Crystal record: In2Sb2Se3Te3 (Imm2)

The starting structure is that of Sb2Te3 (Immm), with 1/2 of the Te replaced by Se and 1/2 of the Sb replaced by In in one ordered arrangement.

How was it computed?
VASP relaxed the cell in r2SCAN, with PBE PAW potentials (Se, In_d, Sb, Te), a 450 eV cutoff, Gaussian smearing of 0.1 eV. A copy was also relaxed with PBEsol (VASP) and the machine-learned potential PET-MAD-S 1.6.

Computing times, on virtual CPUs of a shared server
Method | k-points | One run
r2SCAN (VASP) | 7×7×7 | not given
r2SCAN (GPAW) | 7×7×7 | 21 min on 8 CPUs
PBEsol (VASP) | 7×7×7 | not given
PET-MAD-S 1.6 | n/a | under 1 s on 1 CPU
One run is the wall time to compute the 10-atom cell from scratch, at fixed geometry with those k-points, plus any analysis of its bands, orbitals and charges, which differs between methods.

A machine-learned potential finds that this structure, once disturbed, distorts and gains at least 6 meV per atom. The density of states is a broadened average over interpolated bands, and can be 20% or more from the value at the Fermi level itself. The k-mesh alone can make changes of about 3% in the density of states, so its trend here is hardly resolved.

What does the calculation predict?
Property | r2SCAN | PBEsol | PET-MAD-S 1.6
Formation energy (eV/atom) | n/a | −0.179 | −0.196
Volume per atom (Å³) | 28.48 | 27.41 | 28.49
Density of states at E_F (states/eV per atom) | 0.35 | 0.38 | n/a

It has no band gap in r2SCAN. With 10×10×10 k-points in place of 7×7×7, r2SCAN gives a density of states at E_F of 0.38 states/eV per atom.

What is known of its stability?
At 0 K, PET-MAD-S 1.6 finds it unstable, with imaginary vibration at the zone centre (down to 70i cm⁻¹).

Where are the atoms?
The crystal is orthorhombic (Imm2). Its primitive cell in fractional coordinates:
a, b, c = 4.238, 5.992, 11.801 Å; α, β, γ = 104.71°, 100.35°, 90°
Se 0.8872 0.8872 0.7743
Se 0.312 0.312 0.6241
Se 0.5015 0.5015 0.0031
In 0.0888 0.5888 0.1777
In 0.8991 0.3991 0.7983
Sb 0.3074 0.8074 0.6148
Sb 0.7022 0.2022 0.4044
Te 0.108 0.108 0.2161
Te 0.6937 0.6937 0.3874
Te 0.5 0 0.9999